Relaxed structures: Ni6GeSi

A uniaxial stress strained Ni6GeSi along [001]. Positive strain is tensile. The atoms and the rest of the lattice relaxed, so that the only stress is the imposed one.

Ni6GeSi (P4/mmm), -2% uniaxial strain along [001], relaxed in PBE (VASP):
{"group": "P4/mmm", "cell": {"a": 3.569, "c": 6.945}, "sites": [["Ge", "1a", 0, 0, 0], ["Ni", "1c", 0.5, 0.5, 0], ["Ni", "1d", 0.5, 0.5, 0.5], ["Ni", "4i", 0, 0.5, 0.2571], ["Si", "1b", 0, 0, 0.5]]}

Ni6GeSi (P4/mmm), -1% uniaxial strain along [001], relaxed in PBE (VASP):
{"group": "P4/mmm", "cell": {"a": 3.555, "c": 7.016}, "sites": [["Ge", "1a", 0, 0, 0], ["Ni", "1c", 0.5, 0.5, 0], ["Ni", "1d", 0.5, 0.5, 0.5], ["Ni", "4i", 0, 0.5, 0.2571], ["Si", "1b", 0, 0, 0.5]]}

Ni6GeSi (P4/mmm), +1% uniaxial strain along [001], relaxed in PBE (VASP):
{"group": "P4/mmm", "cell": {"a": 3.531, "c": 7.157}, "sites": [["Ge", "1a", 0, 0, 0], ["Ni", "1c", 0.5, 0.5, 0], ["Ni", "1d", 0.5, 0.5, 0.5], ["Ni", "4i", 0, 0.5, 0.2572], ["Si", "1b", 0, 0, 0.5]]}

Ni6GeSi (P4/mmm), +2% uniaxial strain along [001], relaxed in PBE (VASP):
{"group": "P4/mmm", "cell": {"a": 3.52, "c": 7.228}, "sites": [["Ge", "1a", 0, 0, 0], ["Ni", "1c", 0.5, 0.5, 0], ["Ni", "1d", 0.5, 0.5, 0.5], ["Ni", "4i", 0, 0.5, 0.2572], ["Si", "1b", 0, 0, 0.5]]}

Ni6GeSi (P4/mmm), +2% uniaxial strain along [001], other dimensions held, relaxed in PBE (VASP):
{"group": "P4/mmm", "cell": {"a": 3.543, "c": 7.228}, "sites": [["Ge", "1a", 0, 0, 0], ["Ni", "1c", 0.5, 0.5, 0], ["Ni", "1d", 0.5, 0.5, 0.5], ["Ni", "4i", 0, 0.5, 0.2574], ["Si", "1b", 0, 0, 0.5]]}
